Relaxed structures: Fe2CoGa

In Fe2CoGa, one Co atom in 8 was replaced by Ru or Pd. All runs used one cell of 32 atoms, in which the atoms and the lattice relaxed.

Fe2CoGa (P4/mmm), spin-polarized, relaxed in PBEsol:
{"group": "P4/mmm", "cell": {"a": 3.529, "c": 3.693}, "sites": [["Co", "1a", 0, 0, 0], ["Fe", "2e", 0, 0.5, 0.5], ["Ga", "1c", 0.5, 0.5, 0]]}

Ru substituting for Co in Fe2CoGa (P4/mmm), 1 in 8, spin-polarized, relaxed in PBEsol:
{"group": "I4/mmm", "cell": {"a": 10.012, "c": 7.434}, "sites": [["Co", "2b", 0, 0, 0.5], ["Co", "4c", 0, 0.5, 0], ["Co", "8h", 0.249, 0.249, 0], ["Fe", "16k", 0.1246, 0.3754, 0.25], ["Fe", "16m", 0.1271, 0.1271, 0.2546], ["Ga", "8i", 0, 0.2531, 0], ["Ga", "8j", 0, 0.2514, 0.5], ["Ru", "2a", 0, 0, 0]]}

Ru substituting for Co in Fe2CoGa (P4/mmm), 1 in 8, spin-polarized, relaxed in r2SCAN:
{"group": "I4/mmm", "cell": {"a": 10.202, "c": 7.448}, "sites": [["Co", "2b", 0, 0, 0.5], ["Co", "4c", 0, 0.5, 0], ["Co", "8h", 0.2493, 0.2493, 0], ["Fe", "16k", 0.1244, 0.3756, 0.25], ["Fe", "16m", 0.1271, 0.1271, 0.2547], ["Ga", "8i", 0, 0.2508, 0], ["Ga", "8j", 0, 0.2516, 0.5], ["Ru", "2a", 0, 0, 0]]}

Pd substituting for Co in Fe2CoGa (P4/mmm), 1 in 8, spin-polarized, relaxed in PBEsol:
{"group": "I4/mmm", "cell": {"a": 10.015, "c": 7.439}, "sites": [["Co", "2b", 0, 0, 0.5], ["Co", "4c", 0, 0.5, 0], ["Co", "8h", 0.2482, 0.2482, 0], ["Fe", "16k", 0.1243, 0.3757, 0.25], ["Fe", "16m", 0.1282, 0.1282, 0.2572], ["Ga", "8i", 0, 0.253, 0], ["Ga", "8j", 0, 0.252, 0.5], ["Pd", "2a", 0, 0, 0]]}

Pd substituting for Co in Fe2CoGa (P4/mmm), 1 in 8, spin-polarized, relaxed in r2SCAN:
{"group": "I4/mmm", "cell": {"a": 10.208, "c": 7.47}, "sites": [["Co", "2b", 0, 0, 0.5], ["Co", "4c", 0, 0.5, 0], ["Co", "8h", 0.2478, 0.2478, 0], ["Fe", "16k", 0.124, 0.376, 0.25], ["Fe", "16m", 0.1281, 0.1281, 0.2579], ["Ga", "8i", 0, 0.2515, 0], ["Ga", "8j", 0, 0.2528, 0.5], ["Pd", "2a", 0, 0, 0]]}
